Crystal record: In5P2AsN2 (Cm)

This crystal was built from In5P2AsSb2 (Cm; itself made from InP by substitution) by replacing Sb by N.

Method
We optimised the atoms and lattice with plane-wave r2SCAN, keeping the symmetry. For comparison we relaxed it with PBEsol and the machine-learned potential PET-OMAD-S.

Computing times, on virtual CPUs of a shared Intel Xeon (Granite Rapids) server
Method | k-points | One run
r2SCAN | 6×5×6 | 2.8 min on 2 CPUs
PBEsol | 6×5×6 | 3.7 min on 1 CPU
r2SCAN+D3(BJ) | 6×5×6 | 2.1 min on 1 CPU
HSEsol | 3×3×3 | 3.6 min on 2 CPUs
PET-OMAD-S | n/a | under 1 s on 1 CPU
One run is the wall time to compute the 10-atom cell from scratch, at fixed geometry with those k-points, plus any analysis of its bands, orbitals and charges, which differs between methods.

The formation energy's elemental references include orthorhombic P.

Structure
Monoclinic, Cm (No. 8), with a = 20.563 Å, b = 3.932 Å, c = 5.544 Å, β = 105.6°
P 2a (0.0991, 0, 0.342), 2a (0.9015, 0, 0.151)
As 2a (0.6990, 0, 0.943)
In 2a (0.9998, 0, 0.953), 2a (0.5811, 0, 0.602), 2a (0.2161, 0, 0.257), 2a (0.8031, 0, 0.760), 2a (0.3998, 0, 0.435)
N 2a (0.4928, 0, 0.745), 2a (0.3078, 0, 0.563)

Properties
Formation energy (eV/atom): r2SCAN gives −0.147, PBEsol gives −0.014, PET-OMAD-S gives −0.024
Volume per atom (Å³): r2SCAN gives 21.59, PBEsol gives 21.33, PET-OMAD-S gives 21.37
Bulk modulus (GPa): PET-OMAD-S gives 80

It has no band gap in r2SCAN.

Stability
At 0 K, PET-OMAD-S finds no imaginary vibration in a supercell of 80 atoms.